Relaxed structures: ZrTiTe3

In ZrTiTe3, one Te atom in 18 (4-fold site) was replaced by Se or Br. All runs used one cell of 30 atoms, in which the atoms and the lattice relaxed.

ZrTiTe3 (P-1), relaxed in r2SCAN:
{"group": "P-1", "cell": {"a": 3.966, "b": 7.194, "c": 9.903, "alpha": 75.23, "beta": 90.0, "gamma": 89.99}, "sites": [["Te", "2i", 0.2499, 0.4842, 0.8272], ["Te", "2i", 0.2499, 0.019, 0.1929], ["Te", "2i", 0.25, 0.2536, 0.4978], ["Ti", "2i", 0.25, 0.6311, 0.3469], ["Zr", "2i", 0.2501, 0.7779, 0.0056]]}

ZrTiTe3 (P-1), relaxed in PBEsol:
{"group": "P-1", "cell": {"a": 3.808, "b": 6.942, "c": 9.875, "alpha": 75.65, "beta": 90.0, "gamma": 89.99}, "sites": [["Te", "2i", 0.2499, 0.9857, 0.8031], ["Te", "2i", 0.25, 0.7636, 0.5057], ["Te", "2i", 0.2501, 0.5078, 0.1817], ["Ti", "2i", 0.2499, 0.3775, 0.6434], ["Zr", "2i", 0.25, 0.2268, 0.9973]]}

ZrTiTe3 (P-1), relaxed in HSE06:
{"group": "P-1", "cell": {"a": 3.947, "b": 7.194, "c": 9.797, "alpha": 75.13, "beta": 89.99, "gamma": 89.99}, "sites": [["Te", "2i", 0.2499, 0.0214, 0.1946], ["Te", "2i", 0.25, 0.4851, 0.8285], ["Te", "2i", 0.2501, 0.2571, 0.4973], ["Ti", "2i", 0.2499, 0.6353, 0.3428], ["Zr", "2i", 0.2501, 0.7799, 0.008]]}

ZrTiTe3 (P-1), relaxed in HISS:
{"group": "P-1", "cell": {"a": 4.001, "b": 7.22, "c": 9.762, "alpha": 74.98, "beta": 90.0, "gamma": 89.99}, "sites": [["Te", "2i", 0.25, 0.4859, 0.8289], ["Te", "2i", 0.25, 0.0264, 0.1906], ["Te", "2i", 0.2501, 0.2619, 0.4998], ["Ti", "2i", 0.25, 0.6402, 0.3384], ["Zr", "2i", 0.25, 0.7752, 0.0114]]}

Se substituting for Te (4-fold site) in ZrTiTe3 (P-1), 1 in 18, relaxed in r2SCAN:
30
Lattice="-7.1642 3.9504 0.02 -7.1657 -7.9035 0.0206 4.619 0.0001 9.546" pbc="T T T"
Zr -5.583 -4.927 0.076
Zr -5.602 -0.986 0.067
Zr -5.589 2.946 0.079
Te -11.287 -2.958 1.697
Te -4.117 -2.969 1.675
Se -7.677 -0.991 1.724
Te -4.129 0.984 1.678
Te -7.791 -4.916 1.871
Te -0.63 -1.009 1.852
Ti -5.406 -4.931 3.35
Ti -5.496 -0.995 3.258
Ti -5.405 2.96 3.343
Te -3.147 -0.99 4.748
Te -3.071 -4.943 4.774
Te -6.664 -2.955 4.802
Te -6.66 0.976 4.797
Te 0.526 0.989 4.808
Te -3.081 2.967 4.783
Ti -4.318 -6.907 6.273
Ti -4.325 -2.979 6.254
Ti -4.326 0.993 6.256
Te -1.916 -2.963 7.705
Te -1.913 0.986 7.704
Te -9.085 -2.965 7.753
Te -5.589 -0.989 7.911
Te 1.606 -1.016 7.942
Te -5.564 -4.911 7.962
Zr -4.123 -6.913 9.531
Zr -4.069 -2.867 9.553
Zr -4.067 0.887 9.553

Se substituting for Te (4-fold site) in ZrTiTe3 (P-1), 1 in 18, relaxed in PBEsol:
30
Lattice="-6.9261 3.7988 0.023 -6.9259 -7.5971 0.0233 4.4612 -0.0003 9.5285" pbc="T T T"
Zr -5.351 -4.72 0.047
Zr -8.423 -2.742 0.039
Zr -8.433 0.845 0.041
Zr -5.392 -0.95 0.053
Zr -5.376 2.821 0.053
Te -3.94 -2.85 1.758
Te -10.874 -2.843 1.769
Se -7.4 -0.949 1.78
Te -3.959 0.946 1.755
Te -7.506 -4.727 1.904
Te -0.59 -0.97 1.89
Ti -5.278 -0.957 3.349
Ti -5.191 -4.746 3.43
Ti -5.192 2.855 3.423
Te -2.85 -4.756 4.737
Te -2.919 -0.951 4.706
Te -9.784 -4.74 4.765
Te -6.564 -2.844 4.829
Te -6.561 0.944 4.823
Te 0.38 0.95 4.833
Ti -4.215 -6.639 6.182
Ti -4.22 -2.867 6.151
Ti -4.222 0.959 6.151
Te -1.877 -2.847 7.65
Te -8.806 -2.847 7.709
Te -1.879 0.945 7.653
Te -5.435 -0.952 7.815
Te 1.514 -0.979 7.849
Te -5.414 -4.718 7.875
Zr -4.025 -6.649 9.546

Se substituting for Te (4-fold site) in ZrTiTe3 (P-1), 1 in 18, relaxed in HSE06:
30
Lattice="-7.1707 3.9353 0.0159 -7.1717 -7.8723 0.0166 4.6283 -0.0002 9.4367" pbc="T T T"
Zr -5.613 -4.915 0.096
Zr -5.618 -0.983 0.078
Zr -5.614 2.944 0.098
Te -4.112 -2.957 1.639
Te -4.122 0.981 1.642
Te -11.287 -2.946 1.662
Se -7.699 -0.985 1.702
Te -0.65 -1.002 1.848
Te -7.822 -4.901 1.864
Ti -5.524 -0.99 3.174
Ti -5.433 -4.91 3.266
Ti -5.43 2.947 3.263
Te -3.099 -4.92 4.714
Te -6.64 -2.941 4.749
Te -3.174 -0.988 4.689
Te -6.634 0.972 4.744
Te -3.108 2.953 4.723
Te -6.617 -6.887 4.776
Ti -4.297 -6.877 6.234
Ti -4.304 -2.963 6.223
Ti -4.302 0.982 6.227
Te -9.066 -2.953 7.637
Te -1.891 -2.955 7.6
Te -1.885 0.985 7.598
Te -5.601 -0.986 7.836
Te -5.576 -4.893 7.878
Te 1.604 -1.011 7.858
Zr -4.097 -6.887 9.392
Zr -4.053 -2.869 9.415
Zr -4.048 0.898 9.412

Se substituting for Te (4-fold site) in ZrTiTe3 (P-1), 1 in 18, relaxed in HISS:
30
Lattice="-7.1888 3.9862 0.0201 -7.1891 -7.973 0.0204 4.6343 -0.0001 9.403" pbc="T T T"
Zr -5.604 -4.981 0.131
Zr -5.603 -0.999 0.111
Zr -5.6 2.99 0.132
Te -4.118 -2.996 1.636
Se -7.743 -0.999 1.646
Te -4.129 0.993 1.637
Te -11.305 -2.981 1.664
Te -7.865 -4.967 1.829
Te -0.675 -1.012 1.805
Ti -5.557 -1.002 3.138
Ti -5.469 -4.974 3.219
Ti -5.466 2.987 3.218
Te -6.599 -6.976 4.74
Te -3.147 -4.98 4.728
Te -6.624 -2.981 4.713
Te -3.218 -1 4.702
Te -6.619 0.987 4.707
Te -3.156 2.989 4.734
Ti -4.288 -6.968 6.248
Ti -4.299 -2.994 6.246
Ti -4.297 0.993 6.249
Te -1.876 -2.994 7.614
Te -1.869 0.999 7.615
Te -9.068 -2.99 7.653
Te -5.625 -0.998 7.819
Te 1.596 -1.023 7.829
Te -5.602 -4.957 7.851
Zr -4.138 -6.972 9.332
Zr -4.099 -2.923 9.354
Zr -4.094 0.924 9.353

Br substituting for Te (4-fold site) in ZrTiTe3 (P-1), 1 in 18, relaxed in r2SCAN:
30
Lattice="-7.1589 3.9221 -0.0052 -7.1601 -7.8465 -0.0054 4.6517 0.0006 9.6234" pbc="T T T"
Zr -5.601 -4.873 0.035
Zr -5.677 -0.971 0.026
Zr -5.608 2.902 0.046
Te -11.285 -2.939 1.636
Te -4.129 -2.927 1.648
Te -4.144 0.961 1.664
Br -7.767 -0.988 1.785
Te -7.781 -4.886 1.867
Te -0.627 -0.995 1.876
Ti -5.379 -4.895 3.341
Ti -5.383 2.946 3.345
Ti -5.313 -0.993 3.392
Te -10.209 -4.889 4.768
Te -3.041 -4.921 4.77
Te -6.624 -2.918 4.825
Te -3.039 -0.978 4.795
Te -6.619 0.952 4.819
Te 0.541 0.986 4.852
Ti -4.298 -6.866 6.278
Ti -4.29 -2.986 6.269
Ti -4.294 1.026 6.281
Te -1.891 -2.932 7.72
Te -1.888 0.976 7.716
Te -9.057 -2.945 7.764
Te -5.539 -4.885 7.98
Te -5.531 -0.978 7.954
Te 1.607 -1.004 8.017
Zr -4.079 -6.857 9.586
Zr -4.039 -2.912 9.566
Zr -4.024 0.937 9.573

Br substituting for Te (4-fold site) in ZrTiTe3 (P-1), 1 in 18, relaxed in PBEsol:
30
Lattice="-6.9221 3.7797 -0.0011 -6.9214 -7.5583 -0.0016 4.4921 0.0002 9.5928" pbc="T T T"
Zr -5.381 -4.691 0.015
Zr -5.452 -0.939 0.005
Zr -5.39 2.799 0.026
Te -10.883 -2.828 1.715
Te -3.952 -2.819 1.718
Te -3.974 0.926 1.733
Br -7.449 -0.951 1.829
Te -7.504 -4.708 1.904
Te -0.589 -0.958 1.907
Ti -5.173 -4.7 3.426
Ti -5.163 -0.957 3.435
Ti -5.179 2.825 3.424
Te -9.759 -4.711 4.727
Te -2.833 -4.738 4.736
Te -2.842 -0.941 4.733
Te -6.529 0.926 4.849
Te -6.534 -2.818 4.858
Te 0.406 0.949 4.862
Ti -4.191 -6.616 6.18
Ti -4.185 -2.853 6.165
Ti -4.189 0.968 6.172
Te -8.779 -2.835 7.706
Te -1.851 -2.831 7.657
Te -1.846 0.946 7.654
Te -5.379 -4.701 7.894
Te 1.532 -0.972 7.925
Te -5.388 -0.943 7.852
Zr -3.973 -6.604 9.586
Zr -3.929 -2.775 9.577
Zr -3.914 0.873 9.579

Br substituting for Te (4-fold site) in ZrTiTe3 (P-1), 1 in 18, relaxed in HSE06:
30
Lattice="-7.1729 3.9064 -0.0073 -7.1739 -7.8146 -0.0095 4.6646 0.0023 9.4795" pbc="T T T"
Zr -5.637 -4.859 0.057
Zr -5.701 -0.967 0.053
Zr -5.634 2.899 0.066
Te -11.298 -2.927 1.602
Te -4.122 -2.917 1.611
Te -4.134 0.961 1.627
Br -7.822 -0.986 1.752
Te -7.822 -4.873 1.855
Te -0.646 -0.985 1.866
Ti -5.413 -4.871 3.245
Ti -5.308 -0.987 3.322
Ti -5.407 2.928 3.259
Te -10.241 -4.871 4.691
Te -3.069 -4.897 4.7
Te -6.619 -2.895 4.743
Te -3.04 -0.971 4.72
Te -6.61 0.939 4.742
Te -6.608 -6.836 4.773
Ti -4.284 -6.841 6.216
Ti -4.28 -2.965 6.205
Ti -4.28 1.02 6.222
Te -9.047 -2.931 7.618
Te -1.875 -2.912 7.589
Te -1.868 0.969 7.587
Te -5.551 -0.971 7.844
Te -5.567 -4.864 7.856
Te 1.596 -1.002 7.903
Zr -4.064 -6.826 9.405
Zr -4.038 -2.917 9.395
Zr -4.017 0.948 9.407

Br substituting for Te (4-fold site) in ZrTiTe3 (P-1), 1 in 18, relaxed in HISS:
30
Lattice="-7.2041 3.9737 0.0004 -7.2051 -7.9493 0.0016 4.673 -0.0005 9.4182" pbc="T T T"
Zr -5.632 -4.962 0.114
Zr -5.591 -1 0.139
Zr -5.632 2.976 0.114
Te -11.33 -2.982 1.626
Te -4.106 -2.993 1.635
Br -7.884 -0.995 1.632
Te -4.119 1.002 1.631
Te -7.886 -4.973 1.819
Te -0.683 -0.985 1.817
Ti -5.459 -4.967 3.205
Ti -5.349 -0.995 3.24
Ti -5.461 2.979 3.208
Te -6.613 -6.955 4.72
Te -3.114 -4.973 4.714
Te -6.609 -2.941 4.682
Te -3.099 -0.994 4.735
Te -6.615 0.951 4.682
Te -3.128 2.983 4.723
Ti -4.289 -6.946 6.203
Ti -4.285 -3.014 6.231
Ti -4.294 1.016 6.236
Te -9.066 -2.98 7.622
Te -1.863 -2.969 7.629
Te -1.869 0.974 7.634
Te -5.636 -4.969 7.784
Te -5.59 -0.995 7.831
Te 1.564 -0.991 7.794
Zr -4.128 -6.95 9.311
Zr -4.137 -3.053 9.294
Zr -4.14 1.06 9.298
